Relaxed structures: MgF2

One point defect at a time was put into MgF2: F vacancy; Mg vacancy. The perfect cell has 24 atoms. Its lattice was held, and the atoms relaxed.

A neutral F vacancy in MgF2 (P42/mnm), 24-atom cell, spin-polarized, relaxed in PBEsol (VASP):
{"group": "Imm2", "cell": {"a": 6.541, "b": 12.22, "c": 6.541}, "sites": [["F", "2a", 0, 0, 0.3029], ["F", "2a", 0, 0, 0.6966], ["F", "2b", 0, 0.5, 0.3063], ["F", "4d", 0, 0.2485, 0.6966], ["F", "4d", 0, 0.2498, 0.3029], ["F", "8e", 0.1966, 0.3753, 0.9997], ["F", "8e", 0.1968, 0.1253, 0.0005], ["Mg", "2a", 0, 0, 0], ["Mg", "2b", 0, 0.5, 0.0002], ["Mg", "4d", 0, 0.1245, 0.499], ["Mg", "4d", 0, 0.2501, 0.9995], ["Mg", "4d", 0, 0.3739, 0.5005]]}

A neutral Mg vacancy in MgF2 (P42/mnm), 24-atom cell, spin-polarized, relaxed in PBEsol (VASP):
{"group": "Immm", "cell": {"a": 6.541, "b": 6.541, "c": 12.22}, "sites": [["F", "4e", 0.199, 0, 0], ["F", "4f", 0.1668, 0, 0.5], ["F", "8l", 0, 0.2938, 0.1355], ["F", "8l", 0, 0.3032, 0.3738], ["F", "8m", 0.1981, 0, 0.2463], ["Mg", "2b", 0, 0.5, 0.5], ["Mg", "4i", 0, 0, 0.1208], ["Mg", "4i", 0, 0, 0.3658], ["Mg", "4j", 0, 0.5, 0.2483]]}
